Relaxed structures: Co

One point defect at a time was put into pure Co: Co vacancy; N interstitial. The perfect cell has 27 atoms. Its lattice was held, and the atoms relaxed.

A neutral N interstitial in Co (Fm-3m), 27-atom cell, spin-polarized, relaxed in PBEsol (Quantum ESPRESSO):
{"group": "Fm-3m", "cell": {"a": 10.409}, "sites": [["Co", "4a", 0, 0, 0], ["Co", "24e", 0, 0, 0.3254], ["Co", "32f", 0.1686, 0.1686, 0.3314], ["Co", "48h", 0, 0.1669, 0.1669], ["N", "4b", 0, 0, 0.5]]}
